Relaxed structures: SnWO4

Films of SnWO4 with (110) faces were cut to different thicknesses. Each has the bulk's composition, and bare surfaces. Indices refer to the conventional cell of the ordered crystal (I41md). On the tetragonal axes of the simpler crystal in which W and Sn aren't told apart, (110) is of the type {100}. The in-plane lattice was held at the bulk's, and all atoms relaxed.

The (110) surface of SnWO4 (I41md), 4.8 Å film, relaxed in r2SCAN:
12
Lattice="5.7203 0.0009 0 -2.0257 5.3496 0 0 0 17.2918" pbc="T T F"
O 2.332 3.578 6.154
O -0.343 2.676 6.515
Sn -1.547 4.539 6.513
W 1.228 2.825 7.36
O 1.805 1.252 7.809
O 3.735 3.856 8.494
O 0.875 3.856 8.798
O 4.666 1.252 9.483
W 4.088 2.826 9.932
O 2.517 2.676 10.776
Sn 1.313 4.539 10.779
O -0.528 3.577 11.138

The (110) surface of SnWO4 (I41md), 4.8 Å film, relaxed in PBEsol:
12
Lattice="5.7832 0.0001 0 -2.0488 5.4082 0 0 0 17.2918" pbc="T T F"
O 2.397 3.573 6.152
O -0.336 2.777 6.447
Sn -1.568 4.619 6.553
W 1.232 2.849 7.312
O 1.727 1.23 7.74
O 3.835 3.881 8.533
O 0.944 3.881 8.758
O 4.619 1.23 9.552
W 4.123 2.849 9.98
Sn 1.324 4.619 10.739
O 2.555 2.777 10.844
O -0.494 3.573 11.14

The (110) surface of SnWO4 (I41md), 9.5 Å film, relaxed in r2SCAN:
24
Lattice="5.7203 0.0009 0 -2.0257 5.3496 0 0 0 22.0505" pbc="T T F"
O -0.171 2.231 6.278
O 1.781 4.466 6.512
O 2.447 1.664 6.97
W 1.227 2.863 7.135
Sn 3.627 5.273 7.083
O 3.702 3.509 8.715
O 4.683 0.916 8.789
O 0.723 2.983 8.919
W 4.608 2.478 9.805
Sn 0.598 5.322 9.77
O 3.232 1.864 10.866
O 0.417 1.21 11.037
O -0.595 3.884 11.014
O 2.219 4.539 11.185
W 3.596 5.153 12.246
Sn 1.611 2.647 12.281
O 1.735 0.308 13.132
O 4.715 0.834 13.335
O 3.67 3.59 13.262
W 2.24 0.189 14.916
Sn 4.64 2.599 14.968
O 1.434 4.338 15.08
O 2.794 1.791 15.539
O -1.183 4.906 15.773
